Crystal record: VTaSi2 (Immm)

VTaSi2 was modelled from TiTaSi2 (Pmm2; itself made from TiSi by substitution) by replacing Ti by V.

How was it computed?
We optimised the atoms and lattice with plane-wave PBEsol in Quantum ESPRESSO, keeping the symmetry.

Computing times, on virtual CPUs of a shared server
Method | k-points | One run
PBEsol (Quantum ESPRESSO) | 12×12×12 | 79 s on 8 CPUs
r2SCAN (VASP) | 12×12×12 | not given
One run is the wall time to compute the 4-atom cell from scratch, at fixed geometry with those k-points, plus any analysis of its bands, orbitals and charges, which differs between methods.

A machine-learned potential finds that this structure, once disturbed, distorts and gains at least 46 meV per atom. The density of states is a broadened average over interpolated bands, and can be 20% or more from the value at the Fermi level itself. The Fermi velocity is from interpolated bands, which at times puts it 10 to 20% too low.

Where are the atoms?
Orthorhombic, Immm (No. 71), with a = 3.342 Å, b = 4.428 Å, c = 7.587 Å
Si 4i (0, 0, 0.241)
V 2b (1/2, 0, 0)
Ta 2d (0, 1/2, 0)

What does the calculation predict?
Property | PBEsol
Formation energy (eV/atom) | −0.323
Volume per atom (Å³) | 14.04
Density of states at E_F (states/eV per atom) | 0.58
Mean Fermi velocity (10⁵ m/s) | 5.5

It has no band gap in PBEsol, and the states at the Fermi level are mainly V d and Ta d. The machine-learned potential SevenNet-0 has no result, as it relaxes the parent to another structure.